Relaxed structures: AgCu2Al3

In AgCu2Al3, every Cu atom was replaced by Co or Ni. Each began in the structure of AgCu2Al3, and the atoms and the lattice relaxed within its symmetry.

AgCo2Al3 (P2/m), relaxed in PBEsol (VASP):
{"group": "P2/m", "cell": {"a": 4.262, "b": 2.834, "c": 6.499, "beta": 94.61}, "sites": [["Ag", "1g", 0.5, 0, 0.5], ["Al", "1f", 0, 0.5, 0.5], ["Al", "2m", 0.2381, 0, 0.8629], ["Co", "2n", 0.2538, 0.5, 0.1633]]}

AgCo2Al3 (P2/m), relaxed in LDA (CP2K):
{"group": "P2/m", "cell": {"a": 4.218, "b": 2.808, "c": 6.428, "beta": 94.37}, "sites": [["Ag", "1g", 0.5, 0, 0.5], ["Al", "1f", 0, 0.5, 0.5], ["Al", "2m", 0.2388, 0, 0.8636], ["Co", "2n", 0.2522, 0.5, 0.1622]]}

AgNi2Al3 (P2/m), relaxed in PBEsol (VASP):
{"group": "P2/m", "cell": {"a": 4.285, "b": 2.89, "c": 6.473, "beta": 95.7}, "sites": [["Ag", "1g", 0.5, 0, 0.5], ["Al", "1f", 0, 0.5, 0.5], ["Al", "2m", 0.2308, 0, 0.8586], ["Ni", "2n", 0.2604, 0.5, 0.1592]]}

AgNi2Al3 (P2/m), relaxed in LDA (CP2K):
{"group": "P2/m", "cell": {"a": 4.233, "b": 2.863, "c": 6.379, "beta": 95.62}, "sites": [["Ag", "1g", 0.5, 0, 0.5], ["Al", "1f", 0, 0.5, 0.5], ["Al", "2m", 0.2307, 0, 0.8592], ["Ni", "2n", 0.2598, 0.5, 0.1583]]}
